Relaxed structures: In4S2Se3Te

Hydrostatic pressure was applied to In4S2Se3Te. The atoms and the lattice relaxed at each pressure.

In4S2Se3Te (Pm), relaxed in r2SCAN+D3(BJ) (VASP):
{"group": "Pm", "cell": {"a": 6.965, "b": 3.943, "c": 9.697, "beta": 92.02}, "sites": [["In", "1a", 0.3388, 0, 0.1914], ["In", "1a", 0.6975, 0, 0.7568], ["In", "1b", 0.1941, 0.5, 0.8211], ["In", "1b", 0.8433, 0.5, 0.2233], ["S", "1b", 0.1771, 0.5, 0.3231], ["S", "1b", 0.4336, 0.5, 0.021], ["Se", "1a", 0.3451, 0, 0.6735], ["Se", "1a", 0.6608, 0, 0.346], ["Se", "1b", 0.8819, 0.5, 0.644], ["Te", "1a", 0.9277, 0, 0.9998]]}

In4S2Se3Te (Pm), relaxed in LDA (GPAW):
{"group": "Pm", "cell": {"a": 6.858, "b": 3.888, "c": 9.386, "beta": 91.52}, "sites": [["In", "1a", 0.3427, 0, 0.1908], ["In", "1a", 0.6915, 0, 0.7579], ["In", "1b", 0.1899, 0.5, 0.8192], ["In", "1b", 0.8441, 0.5, 0.2274], ["S", "1b", 0.1805, 0.5, 0.3273], ["S", "1b", 0.4423, 0.5, 0.0169], ["Se", "1a", 0.3405, 0, 0.6662], ["Se", "1a", 0.6596, 0, 0.3544], ["Se", "1b", 0.8781, 0.5, 0.6389], ["Te", "1a", 0.9308, 0, 0.001]]}

In4S2Se3Te (Pm), at 1.5 GPa, relaxed in r2SCAN+D3(BJ) (VASP):
{"group": "Pm", "cell": {"a": 6.906, "b": 3.91, "c": 9.403, "beta": 90.98}, "sites": [["In", "1a", 0.3457, 0, 0.1884], ["In", "1a", 0.6854, 0, 0.7628], ["In", "1b", 0.1865, 0.5, 0.8155], ["In", "1b", 0.8504, 0.5, 0.2331], ["S", "1b", 0.1861, 0.5, 0.3283], ["S", "1b", 0.4426, 0.5, 0.0111], ["Se", "1a", 0.3393, 0, 0.663], ["Se", "1a", 0.6587, 0, 0.3539], ["Se", "1b", 0.8715, 0.5, 0.6417], ["Te", "1a", 0.9339, 0, 0.0024]]}

In4S2Se3Te (Pm), at 1.5 GPa, relaxed in rev-vdW-DF2 (VASP):
{"group": "Pm", "cell": {"a": 6.943, "b": 3.932, "c": 9.366, "beta": 90.58}, "sites": [["In", "1a", 0.3497, 0, 0.1865], ["In", "1a", 0.6782, 0, 0.768], ["In", "1b", 0.1828, 0.5, 0.8124], ["In", "1b", 0.8538, 0.5, 0.2369], ["S", "1b", 0.1913, 0.5, 0.3308], ["S", "1b", 0.4478, 0.5, 0.0052], ["Se", "1a", 0.3358, 0, 0.6564], ["Se", "1a", 0.658, 0, 0.3589], ["Se", "1b", 0.8654, 0.5, 0.6405], ["Te", "1a", 0.9372, 0, 0.0044]]}

In4S2Se3Te (Pm), at 3 GPa, relaxed in r2SCAN+D3(BJ) (VASP):
{"group": "Pm", "cell": {"a": 6.85, "b": 3.882, "c": 9.198, "beta": 90.12}, "sites": [["In", "1a", 0.3515, 0, 0.1848], ["In", "1a", 0.6717, 0, 0.7738], ["In", "1b", 0.1791, 0.5, 0.8085], ["In", "1b", 0.858, 0.5, 0.2407], ["S", "1b", 0.1959, 0.5, 0.3316], ["S", "1b", 0.4508, 0.5, 0.0001], ["Se", "1a", 0.3342, 0, 0.6538], ["Se", "1a", 0.6578, 0, 0.3579], ["Se", "1b", 0.8578, 0.5, 0.6432], ["Te", "1a", 0.9431, 0, 0.0055]]}

In4S2Se3Te (Pm), at 3 GPa, relaxed in rev-vdW-DF2 (VASP):
{"group": "Pm", "cell": {"a": 6.88, "b": 3.896, "c": 9.175, "beta": 90.06}, "sites": [["In", "1a", 0.3533, 0, 0.1839], ["In", "1a", 0.6641, 0, 0.7793], ["In", "1b", 0.1767, 0.5, 0.8041], ["In", "1b", 0.8608, 0.5, 0.2441], ["S", "1b", 0.2007, 0.5, 0.3357], ["S", "1b", 0.4561, 0.5, 0.9954], ["Se", "1a", 0.3308, 0, 0.646], ["Se", "1a", 0.6579, 0, 0.3627], ["Se", "1b", 0.8507, 0.5, 0.6418], ["Te", "1a", 0.949, 0, 0.0072]]}

In4S2Se3Te (Pm), at 4.5 GPa, relaxed in r2SCAN+D3(BJ) (VASP):
{"group": "Pm", "cell": {"a": 6.798, "b": 3.859, "c": 9.061, "beta": 90.17}, "sites": [["In", "1a", 0.3528, 0, 0.8165], ["In", "1a", 0.6637, 0, 0.2203], ["In", "1b", 0.1755, 0.5, 0.1959], ["In", "1b", 0.8615, 0.5, 0.7551], ["S", "1b", 0.2012, 0.5, 0.6652], ["S", "1b", 0.4571, 0.5, 0.0056], ["Se", "1a", 0.3307, 0, 0.3524], ["Se", "1a", 0.6574, 0, 0.6397], ["Se", "1b", 0.8499, 0.5, 0.3566], ["Te", "1a", 0.9501, 0, 0.9927]]}

In4S2Se3Te (Pm), at 4.5 GPa, relaxed in rev-vdW-DF2 (VASP):
{"group": "Pm", "cell": {"a": 6.83, "b": 3.859, "c": 9.06, "beta": 90.07}, "sites": [["In", "1a", 0.3544, 0, 0.8164], ["In", "1a", 0.6588, 0, 0.2188], ["In", "1b", 0.1745, 0.5, 0.1977], ["In", "1b", 0.8615, 0.5, 0.753], ["S", "1b", 0.2033, 0.5, 0.6614], ["S", "1b", 0.4631, 0.5, 0.0072], ["Se", "1a", 0.3276, 0, 0.3588], ["Se", "1a", 0.6569, 0, 0.6338], ["Se", "1b", 0.8462, 0.5, 0.3604], ["Te", "1a", 0.9537, 0, 0.9926]]}

In4S2Se3Te (Pm), at 4.5 GPa, relaxed in LDA (GPAW):
{"group": "Pm", "cell": {"a": 6.706, "b": 3.794, "c": 8.852, "beta": 90.06}, "sites": [["In", "1a", 0.3553, 0, 0.8162], ["In", "1a", 0.6558, 0, 0.2158], ["In", "1b", 0.1723, 0.5, 0.1999], ["In", "1b", 0.8633, 0.5, 0.7528], ["S", "1b", 0.2059, 0.5, 0.6597], ["S", "1b", 0.4641, 0.5, 0.009], ["Se", "1a", 0.3265, 0, 0.3611], ["Se", "1a", 0.6585, 0, 0.6328], ["Se", "1b", 0.842, 0.5, 0.3604], ["Te", "1a", 0.9564, 0, 0.9922]]}
